Relaxed structures: CuBS2

A uniaxial stress strained CuBS2 along [001]. Positive strain is tensile. Indices refer to the conventional cell of the ordered crystal (P21). The atoms and the rest of the lattice relaxed, so that the only stress is the imposed one.

CuBS2 (P21), -0.75% uniaxial strain along [001], relaxed in HSE06 (VASP):
{"group": "P2_1", "cell": {"a": 3.946, "b": 4.794, "c": 6.838, "beta": 93.69}, "sites": [["B", "2a", 0.0894, 0.144, 0.625], ["Cu", "2a", 0.2277, 0.0149, 0.1399], ["S", "2a", 0.1862, 0.3331, 0.3972], ["S", "2a", 0.2651, 0.2638, 0.8553]]}

CuBS2 (P21), -0.75% uniaxial strain along [001], relaxed in PBEsol (VASP):
{"group": "P2_1", "cell": {"a": 3.916, "b": 4.649, "c": 6.64, "beta": 90.46}, "sites": [["B", "2a", 0.0622, 0.1621, 0.6361], ["Cu", "2a", 0.2134, 0.9966, 0.1557], ["S", "2a", 0.2132, 0.3416, 0.4004], ["S", "2a", 0.277, 0.2555, 0.868]]}

CuBS2 (P21), -0.75% uniaxial strain along [001], relaxed in r2SCAN (VASP):
{"group": "P2_1", "cell": {"a": 3.932, "b": 4.748, "c": 6.743, "beta": 91.85}, "sites": [["B", "2a", 0.0778, 0.1523, 0.6303], ["Cu", "2a", 0.221, 0.005, 0.1469], ["S", "2a", 0.1965, 0.3366, 0.3973], ["S", "2a", 0.27, 0.2619, 0.8619]]}

CuBS2 (P21), +0.75% uniaxial strain along [001], relaxed in HSE06 (VASP):
{"group": "P2_1", "cell": {"a": 3.931, "b": 4.788, "c": 6.943, "beta": 94.33}, "sites": [["B", "2a", 0.0924, 0.1411, 0.6237], ["Cu", "2a", 0.2299, 0.0203, 0.1373], ["S", "2a", 0.185, 0.3303, 0.3983], ["S", "2a", 0.2628, 0.264, 0.8525]]}

CuBS2 (P21), +0.75% uniaxial strain along [001], relaxed in PBEsol (VASP):
{"group": "P2_1", "cell": {"a": 3.906, "b": 4.623, "c": 6.741, "beta": 90.85}, "sites": [["B", "2a", 0.0666, 0.1599, 0.6351], ["Cu", "2a", 0.2146, 0.0003, 0.1549], ["S", "2a", 0.2136, 0.3404, 0.4017], ["S", "2a", 0.276, 0.2551, 0.8662]]}

CuBS2 (P21), +0.75% uniaxial strain along [001], relaxed in r2SCAN (VASP):
{"group": "P2_1", "cell": {"a": 3.905, "b": 4.746, "c": 6.846, "beta": 92.69}, "sites": [["B", "2a", 0.0853, 0.1461, 0.6276], ["Cu", "2a", 0.2266, 0.0132, 0.1431], ["S", "2a", 0.1953, 0.3329, 0.3978], ["S", "2a", 0.2661, 0.2636, 0.8586]]}

CuBS2 (P21), +1.5% uniaxial strain along [001], relaxed in HSE06 (VASP):
{"group": "P2_1", "cell": {"a": 3.92, "b": 4.773, "c": 6.995, "beta": 94.56}, "sites": [["B", "2a", 0.0937, 0.14, 0.6232], ["Cu", "2a", 0.2305, 0.0226, 0.1365], ["S", "2a", 0.1858, 0.3294, 0.3991], ["S", "2a", 0.2623, 0.2637, 0.8514]]}

CuBS2 (P21), +1.5% uniaxial strain along [001], relaxed in PBEsol (VASP):
{"group": "P2_1", "cell": {"a": 3.898, "b": 4.614, "c": 6.791, "beta": 91.07}, "sites": [["B", "2a", 0.0694, 0.1583, 0.6343], ["Cu", "2a", 0.216, 0.0026, 0.1543], ["S", "2a", 0.2137, 0.3397, 0.4022], ["S", "2a", 0.2751, 0.2553, 0.8652]]}

CuBS2 (P21), +1.5% uniaxial strain along [001], relaxed in r2SCAN (VASP):
{"group": "P2_1", "cell": {"a": 3.892, "b": 4.742, "c": 6.897, "beta": 93.03}, "sites": [["B", "2a", 0.088, 0.144, 0.6267], ["Cu", "2a", 0.2285, 0.0165, 0.142], ["S", "2a", 0.1952, 0.3315, 0.3983], ["S", "2a", 0.2648, 0.2638, 0.8572]]}

CuBS2 (P21), +1.5% uniaxial strain along [001], other dimensions held, relaxed in HSE06 (VASP):
{"group": "P2_1", "cell": {"a": 3.941, "b": 4.796, "c": 6.994, "beta": 94.05}, "sites": [["B", "2a", 0.0924, 0.1413, 0.6232], ["Cu", "2a", 0.231, 0.0208, 0.1361], ["S", "2a", 0.1823, 0.3298, 0.3983], ["S", "2a", 0.261, 0.2639, 0.8509]]}

CuBS2 (P21), +1.5% uniaxial strain along [001], other dimensions held, relaxed in PBEsol (VASP):
{"group": "P2_1", "cell": {"a": 3.911, "b": 4.636, "c": 6.791, "beta": 90.66}, "sites": [["B", "2a", 0.069, 0.1589, 0.6343], ["Cu", "2a", 0.216, 0.0017, 0.1537], ["S", "2a", 0.2108, 0.3397, 0.4011], ["S", "2a", 0.2743, 0.2556, 0.8646]]}

CuBS2 (P21), +1.5% uniaxial strain along [001], other dimensions held, relaxed in r2SCAN (VASP):
{"group": "P2_1", "cell": {"a": 3.922, "b": 4.744, "c": 6.896, "beta": 92.23}, "sites": [["B", "2a", 0.0858, 0.1463, 0.6274], ["Cu", "2a", 0.2275, 0.0134, 0.1424], ["S", "2a", 0.1937, 0.3328, 0.3977], ["S", "2a", 0.2644, 0.2632, 0.857]]}
